Relaxed structures: AgInBi

One point defect at a time was put into AgInBi: Ag vacancy; Ag-on-In antisite; Bi vacancy. The perfect cell has 24 atoms. Its lattice was held, and the atoms relaxed.

AgInBi (F-43m), relaxed in optB88-vdW (Quantum ESPRESSO):
{"group": "F-43m", "cell": {"a": 6.915}, "sites": [["Ag", "4a", 0, 0, 0], ["Bi", "4c", 0.25, 0.25, 0.25], ["In", "4d", 0.25, 0.25, 0.75]]}

AgInBi (F-43m), relaxed in MS-B86bl (VASP):
{"group": "F-43m", "cell": {"a": 6.839}, "sites": [["Ag", "4a", 0, 0, 0], ["Bi", "4c", 0.25, 0.25, 0.25], ["In", "4d", 0.25, 0.25, 0.75]]}

AgInBi (F-43m), relaxed in r2SCAN+D3(BJ)-ATM+SOC (our DFT code):
{"group": "F-43m", "cell": {"a": 6.852}, "sites": [["Ag", "4a", 0, 0, 0], ["Bi", "4c", 0.25, 0.25, 0.25], ["In", "4d", 0.25, 0.25, 0.75]]}

A neutral Ag vacancy in AgInBi (F-43m), 24-atom cell, relaxed in r2SCAN (our DFT code):
{"group": "F-43m", "cell": {"a": 13.717}, "sites": [["Ag", "4b", 0, 0, 0.5], ["Ag", "24g", 0.0034, 0.25, 0.75], ["Bi", "16e", 0.1133, 0.1133, 0.8867], ["Bi", "16e", 0.1248, 0.1248, 0.3752], ["In", "16e", 0.1251, 0.1251, 0.1251], ["In", "16e", 0.1295, 0.1295, 0.6295]]}

A neutral Ag vacancy in AgInBi (F-43m), 24-atom cell, relaxed in PBEsol (our DFT code):
{"group": "F-43m", "cell": {"a": 13.577}, "sites": [["Ag", "4b", 0, 0, 0.5], ["Ag", "24g", 0.0039, 0.25, 0.75], ["Bi", "16e", 0.1117, 0.1117, 0.8883], ["Bi", "16e", 0.1244, 0.1244, 0.3756], ["In", "16e", 0.1272, 0.1272, 0.1272], ["In", "16e", 0.1299, 0.1299, 0.6299]]}

A neutral Ag vacancy in AgInBi (F-43m), 24-atom cell, relaxed in MS-B86bl (VASP):
{"group": "F-43m", "cell": {"a": 13.677}, "sites": [["Ag", "4b", 0, 0, 0.5], ["Ag", "24g", 0.0037, 0.25, 0.75], ["Bi", "16e", 0.1134, 0.1134, 0.8866], ["Bi", "16e", 0.1249, 0.1249, 0.3751], ["In", "16e", 0.1253, 0.1253, 0.1253], ["In", "16e", 0.1284, 0.1284, 0.6284]]}

A neutral Ag vacancy in AgInBi (F-43m), 24-atom cell, relaxed in r2SCAN+D3(BJ)-ATM+SOC (our DFT code):
{"group": "F-43m", "cell": {"a": 13.704}, "sites": [["Ag", "4b", 0, 0, 0.5], ["Ag", "24g", 0.0022, 0.25, 0.75], ["Bi", "16e", 0.1153, 0.1153, 0.8847], ["Bi", "16e", 0.1245, 0.1245, 0.3755], ["In", "16e", 0.1227, 0.1227, 0.1227], ["In", "16e", 0.1291, 0.1291, 0.6291]]}

A neutral Ag-on-In antisite in AgInBi (F-43m), 24-atom cell, relaxed in r2SCAN (our DFT code):
{"group": "F-43m", "cell": {"a": 13.717}, "sites": [["Ag", "4d", 0.25, 0.25, 0.75], ["Ag", "16e", 0.1245, 0.1245, 0.6245], ["Ag", "16e", 0.1263, 0.1263, 0.1263], ["Bi", "4a", 0, 0, 0], ["Bi", "4b", 0, 0, 0.5], ["Bi", "24g", 0.0059, 0.25, 0.75], ["In", "4c", 0.25, 0.25, 0.25], ["In", "24f", 0, 0, 0.2492]]}

A neutral Ag-on-In antisite in AgInBi (F-43m), 24-atom cell, relaxed in PBEsol (our DFT code):
{"group": "F-43m", "cell": {"a": 13.577}, "sites": [["Ag", "4d", 0.25, 0.25, 0.75], ["Ag", "16e", 0.1242, 0.1242, 0.6242], ["Ag", "16e", 0.1262, 0.1262, 0.1262], ["Bi", "4a", 0, 0, 0], ["Bi", "4b", 0, 0, 0.5], ["Bi", "24g", 0.0067, 0.25, 0.75], ["In", "4c", 0.25, 0.25, 0.25], ["In", "24f", 0, 0, 0.2489]]}

A neutral Ag-on-In antisite in AgInBi (F-43m), 24-atom cell, relaxed in MS-B86bl (VASP):
{"group": "F-43m", "cell": {"a": 13.677}, "sites": [["Ag", "4d", 0.25, 0.25, 0.75], ["Ag", "16e", 0.1239, 0.1239, 0.6239], ["Ag", "16e", 0.1262, 0.1262, 0.1262], ["Bi", "4a", 0, 0, 0], ["Bi", "4b", 0, 0, 0.5], ["Bi", "24g", 0.0066, 0.25, 0.75], ["In", "4c", 0.25, 0.25, 0.25], ["In", "24f", 0, 0, 0.2492]]}

A neutral Ag-on-In antisite in AgInBi (F-43m), 24-atom cell, relaxed in r2SCAN+D3(BJ)-ATM+SOC (our DFT code):
{"group": "F-43m", "cell": {"a": 13.704}, "sites": [["Ag", "4d", 0.25, 0.25, 0.75], ["Ag", "16e", 0.1246, 0.1246, 0.6246], ["Ag", "16e", 0.1261, 0.1261, 0.1261], ["Bi", "4a", 0, 0, 0], ["Bi", "4b", 0, 0, 0.5], ["Bi", "24g", 0.0059, 0.25, 0.75], ["In", "4c", 0.25, 0.25, 0.25], ["In", "24f", 0, 0, 0.2492]]}

A neutral Bi vacancy in AgInBi (F-43m), 24-atom cell, relaxed in r2SCAN (our DFT code):
{"group": "F-43m", "cell": {"a": 13.717}, "sites": [["Ag", "16e", 0.1216, 0.1216, 0.1216], ["Ag", "16e", 0.124, 0.124, 0.624], ["Bi", "4b", 0, 0, 0.5], ["Bi", "24g", 0.0009, 0.25, 0.25], ["In", "4c", 0.25, 0.25, 0.25], ["In", "4d", 0.25, 0.25, 0.75], ["In", "24f", 0, 0, 0.2417]]}

A neutral Bi vacancy in AgInBi (F-43m), 24-atom cell, relaxed in PBEsol (our DFT code):
{"group": "F-43m", "cell": {"a": 13.577}, "sites": [["Ag", "16e", 0.1226, 0.1226, 0.1226], ["Ag", "16e", 0.1239, 0.1239, 0.6239], ["Bi", "4b", 0, 0, 0.5], ["Bi", "24g", 0.0003, 0.25, 0.25], ["In", "4c", 0.25, 0.25, 0.25], ["In", "4d", 0.25, 0.25, 0.75], ["In", "24f", 0, 0, 0.2409]]}

A neutral Bi vacancy in AgInBi (F-43m), 24-atom cell, relaxed in optB88-vdW (Quantum ESPRESSO):
{"group": "F-43m", "cell": {"a": 13.83}, "sites": [["Ag", "16e", 0.1228, 0.1228, 0.1228], ["Ag", "16e", 0.1234, 0.1234, 0.6234], ["Bi", "4b", 0, 0, 0.5], ["Bi", "24g", 0.0001, 0.25, 0.75], ["In", "4c", 0.25, 0.25, 0.25], ["In", "4d", 0.25, 0.25, 0.75], ["In", "24f", 0, 0, 0.2395]]}

A neutral Bi vacancy in AgInBi (F-43m), 24-atom cell, relaxed in MS-B86bl (VASP):
{"group": "F-43m", "cell": {"a": 13.677}, "sites": [["Ag", "16e", 0.1232, 0.1232, 0.1232], ["Ag", "16e", 0.1237, 0.1237, 0.6237], ["Bi", "4b", 0, 0, 0.5], ["Bi", "24g", 0, 0.25, 0.25], ["In", "4c", 0.25, 0.25, 0.25], ["In", "4d", 0.25, 0.25, 0.75], ["In", "24f", 0, 0, 0.2409]]}

A neutral Bi vacancy in AgInBi (F-43m), 24-atom cell, relaxed in r2SCAN+D3(BJ)-ATM+SOC (our DFT code):
{"group": "F-43m", "cell": {"a": 13.704}, "sites": [["Ag", "16e", 0.1216, 0.1216, 0.1216], ["Ag", "16e", 0.1234, 0.1234, 0.6234], ["Bi", "4b", 0, 0, 0.5], ["Bi", "24g", 0.0003, 0.25, 0.25], ["In", "4c", 0.25, 0.25, 0.25], ["In", "4d", 0.25, 0.25, 0.75], ["In", "24f", 0, 0, 0.2383]]}
